Relaxed structures: CdSiAs2

In CdSiAs2, one Si atom in 8 was replaced by B, Al or In. All runs used one cell of 32 atoms, in which the atoms and the lattice relaxed.

CdSiAs2 (P-4m2), relaxed in SOGGA (VASP):
{"group": "P-4m2", "cell": {"a": 3.943, "c": 6.075}, "sites": [["As", "2g", 0, 0.5, 0.2753], ["Cd", "1a", 0, 0, 0], ["Si", "1c", 0.5, 0.5, 0.5]]}

CdSiAs2 (P-4m2), relaxed in r2SCAN+D4 (our DFT code):
{"group": "P-4m2", "cell": {"a": 3.938, "c": 6.126}, "sites": [["As", "2g", 0, 0.5, 0.2777], ["Cd", "1a", 0, 0, 0], ["Si", "1c", 0.5, 0.5, 0.5]]}

CdSiAs2 (P-4m2), relaxed in HSE06 (our DFT code):
{"group": "P-4m2", "cell": {"a": 3.957, "c": 6.145}, "sites": [["As", "2g", 0, 0.5, 0.2781], ["Cd", "1a", 0, 0, 0], ["Si", "1c", 0.5, 0.5, 0.5]]}

B substituting for Si in CdSiAs2 (P-4m2), 1 in 8, relaxed in r2SCAN (our DFT code):
{"group": "I-42m", "cell": {"a": 11.011, "c": 12.349}, "sites": [["As", "8i", 0.1127, 0.1127, 0.8991], ["As", "8i", 0.1273, 0.1273, 0.3893], ["As", "16j", 0.1249, 0.3747, 0.6123], ["B", "2a", 0, 0, 0], ["Cd", "16j", 0.0038, 0.2445, 0.7534], ["Si", "2b", 0, 0, 0.5], ["Si", "4c", 0, 0.5, 0], ["Si", "8i", 0.2447, 0.2447, 0.9996]]}

B substituting for Si in CdSiAs2 (P-4m2), 1 in 8, relaxed in PBEsol (our DFT code):
{"group": "I-42m", "cell": {"a": 10.989, "c": 12.248}, "sites": [["As", "8i", 0.1117, 0.1117, 0.8987], ["As", "8i", 0.1275, 0.1275, 0.3884], ["As", "16j", 0.1249, 0.3746, 0.6137], ["B", "2a", 0, 0, 0], ["Cd", "16j", 0.0038, 0.2441, 0.7535], ["Si", "2b", 0, 0, 0.5], ["Si", "4c", 0, 0.5, 0], ["Si", "8i", 0.2443, 0.2443, 0.9997]]}

B substituting for Si in CdSiAs2 (P-4m2), 1 in 8, relaxed in SOGGA (VASP):
{"group": "I-42m", "cell": {"a": 10.955, "c": 12.242}, "sites": [["As", "8i", 0.1116, 0.1116, 0.8989], ["As", "8i", 0.1276, 0.1276, 0.3885], ["As", "16j", 0.125, 0.3746, 0.6137], ["B", "2a", 0, 0, 0], ["Cd", "16j", 0.004, 0.2439, 0.7534], ["Si", "2b", 0, 0, 0.5], ["Si", "4c", 0, 0.5, 0], ["Si", "8i", 0.2442, 0.2442, 0.9996]]}

B substituting for Si in CdSiAs2 (P-4m2), 1 in 8, relaxed in r2SCAN+D4 (our DFT code):
{"group": "I-42m", "cell": {"a": 10.962, "c": 12.313}, "sites": [["As", "8i", 0.1127, 0.1127, 0.8991], ["As", "8i", 0.1273, 0.1273, 0.3893], ["As", "16j", 0.1249, 0.3747, 0.6124], ["B", "2a", 0, 0, 0], ["Cd", "16j", 0.0039, 0.2444, 0.7534], ["Si", "2b", 0, 0, 0.5], ["Si", "4c", 0, 0.5, 0], ["Si", "8i", 0.2447, 0.2447, 0.9996]]}

B substituting for Si in CdSiAs2 (P-4m2), 1 in 8, relaxed in HSE06 (our DFT code):
{"group": "I-42m", "cell": {"a": 11.013, "c": 12.352}, "sites": [["As", "8i", 0.1124, 0.1124, 0.8994], ["As", "8i", 0.1273, 0.1273, 0.3895], ["As", "16j", 0.1248, 0.3744, 0.612], ["B", "2a", 0, 0, 0], ["Cd", "16j", 0.0035, 0.2446, 0.7536], ["Si", "2b", 0, 0, 0.5], ["Si", "4c", 0, 0.5, 0], ["Si", "8i", 0.2446, 0.2446, 0.9995]]}

Al substituting for Si in CdSiAs2 (P-4m2), 1 in 8, relaxed in r2SCAN (our DFT code):
{"group": "I-42m", "cell": {"a": 11.176, "c": 12.367}, "sites": [["Al", "2a", 0, 0, 0], ["As", "8i", 0.123, 0.123, 0.3874], ["As", "8i", 0.1301, 0.1301, 0.8877], ["As", "16j", 0.1251, 0.3746, 0.6098], ["Cd", "16j", 0.0022, 0.2511, 0.7508], ["Si", "2b", 0, 0, 0.5], ["Si", "4c", 0, 0.5, 0], ["Si", "8i", 0.2478, 0.2478, 0.4967]]}

Al substituting for Si in CdSiAs2 (P-4m2), 1 in 8, relaxed in PBEsol (our DFT code):
{"group": "I-42m", "cell": {"a": 11.163, "c": 12.255}, "sites": [["Al", "2a", 0, 0, 0], ["As", "8i", 0.1229, 0.1229, 0.386], ["As", "8i", 0.13, 0.13, 0.8865], ["As", "16j", 0.1252, 0.3746, 0.611], ["Cd", "16j", 0.0021, 0.2513, 0.7507], ["Si", "2b", 0, 0, 0.5], ["Si", "4c", 0, 0.5, 0], ["Si", "8i", 0.2477, 0.2477, 0.4967]]}

Al substituting for Si in CdSiAs2 (P-4m2), 1 in 8, relaxed in SOGGA (VASP):
{"group": "I-42m", "cell": {"a": 11.129, "c": 12.25}, "sites": [["Al", "2a", 0, 0, 0], ["As", "8i", 0.1229, 0.1229, 0.3859], ["As", "8i", 0.1301, 0.1301, 0.8865], ["As", "16j", 0.1252, 0.3745, 0.6108], ["Cd", "16j", 0.0019, 0.2515, 0.7507], ["Si", "2b", 0, 0, 0.5], ["Si", "4c", 0, 0.5, 0], ["Si", "8i", 0.2476, 0.2476, 0.4967]]}

Al substituting for Si in CdSiAs2 (P-4m2), 1 in 8, relaxed in r2SCAN+D4 (our DFT code):
{"group": "I-42m", "cell": {"a": 11.128, "c": 12.329}, "sites": [["Al", "2a", 0, 0, 0], ["As", "8i", 0.1229, 0.1229, 0.3873], ["As", "8i", 0.13, 0.13, 0.8877], ["As", "16j", 0.1251, 0.3745, 0.6098], ["Cd", "16j", 0.0021, 0.2512, 0.7508], ["Si", "2b", 0, 0, 0.5], ["Si", "4c", 0, 0.5, 0], ["Si", "8i", 0.2478, 0.2478, 0.4967]]}

Al substituting for Si in CdSiAs2 (P-4m2), 1 in 8, relaxed in HSE06 (our DFT code):
{"group": "I-42m", "cell": {"a": 11.184, "c": 12.373}, "sites": [["Al", "2a", 0, 0, 0], ["As", "8i", 0.123, 0.123, 0.3877], ["As", "8i", 0.1302, 0.1302, 0.8878], ["As", "16j", 0.1252, 0.3746, 0.6095], ["Cd", "16j", 0.0023, 0.2511, 0.7507], ["Si", "2b", 0, 0, 0.5], ["Si", "4c", 0, 0.5, 0], ["Si", "8i", 0.2478, 0.2478, 0.4968]]}

In substituting for Si in CdSiAs2 (P-4m2), 1 in 8, relaxed in r2SCAN (our DFT code):
{"group": "I-42m", "cell": {"a": 11.256, "c": 12.373}, "sites": [["As", "8i", 0.1212, 0.1212, 0.3867], ["As", "8i", 0.1383, 0.1383, 0.8809], ["As", "16j", 0.1253, 0.3746, 0.6086], ["Cd", "16j", 0.0008, 0.2542, 0.7494], ["In", "2a", 0, 0, 0], ["Si", "2b", 0, 0, 0.5], ["Si", "4c", 0, 0.5, 0], ["Si", "8i", 0.2449, 0.2449, 0.4956]]}

In substituting for Si in CdSiAs2 (P-4m2), 1 in 8, relaxed in PBEsol (our DFT code):
{"group": "I-42m", "cell": {"a": 11.238, "c": 12.261}, "sites": [["As", "8i", 0.1213, 0.1213, 0.3852], ["As", "8i", 0.1378, 0.1378, 0.8798], ["As", "16j", 0.1253, 0.3746, 0.6098], ["Cd", "16j", 0.0006, 0.2544, 0.7494], ["In", "2a", 0, 0, 0], ["Si", "2b", 0, 0, 0.5], ["Si", "4c", 0, 0.5, 0], ["Si", "8i", 0.245, 0.245, 0.4957]]}

In substituting for Si in CdSiAs2 (P-4m2), 1 in 8, relaxed in SOGGA (VASP):
{"group": "I-42m", "cell": {"a": 11.202, "c": 12.255}, "sites": [["As", "8i", 0.1213, 0.1213, 0.3851], ["As", "8i", 0.1377, 0.1377, 0.8798], ["As", "16j", 0.1254, 0.3746, 0.6096], ["Cd", "16j", 0.0005, 0.2546, 0.7494], ["In", "2a", 0, 0, 0], ["Si", "2b", 0, 0, 0.5], ["Si", "4c", 0, 0.5, 0], ["Si", "8i", 0.2449, 0.2449, 0.4956]]}

In substituting for Si in CdSiAs2 (P-4m2), 1 in 8, relaxed in r2SCAN+D4 (our DFT code):
{"group": "I-42m", "cell": {"a": 11.207, "c": 12.335}, "sites": [["As", "8i", 0.1212, 0.1212, 0.3866], ["As", "8i", 0.1382, 0.1382, 0.8808], ["As", "16j", 0.1252, 0.3745, 0.6086], ["Cd", "16j", 0.0005, 0.2542, 0.7495], ["In", "2a", 0, 0, 0], ["Si", "2b", 0, 0, 0.5], ["Si", "4c", 0, 0.5, 0], ["Si", "8i", 0.2449, 0.2449, 0.4956]]}

In substituting for Si in CdSiAs2 (P-4m2), 1 in 8, relaxed in HSE06 (our DFT code):
{"group": "I-42m", "cell": {"a": 11.261, "c": 12.382}, "sites": [["As", "8i", 0.1213, 0.1213, 0.387], ["As", "8i", 0.1381, 0.1381, 0.8812], ["As", "16j", 0.1253, 0.3747, 0.1084], ["Cd", "16j", 0.001, 0.254, 0.7493], ["In", "2a", 0, 0, 0], ["Si", "2b", 0, 0, 0.5], ["Si", "4c", 0, 0.5, 0], ["Si", "8i", 0.2449, 0.2449, 0.4958]]}
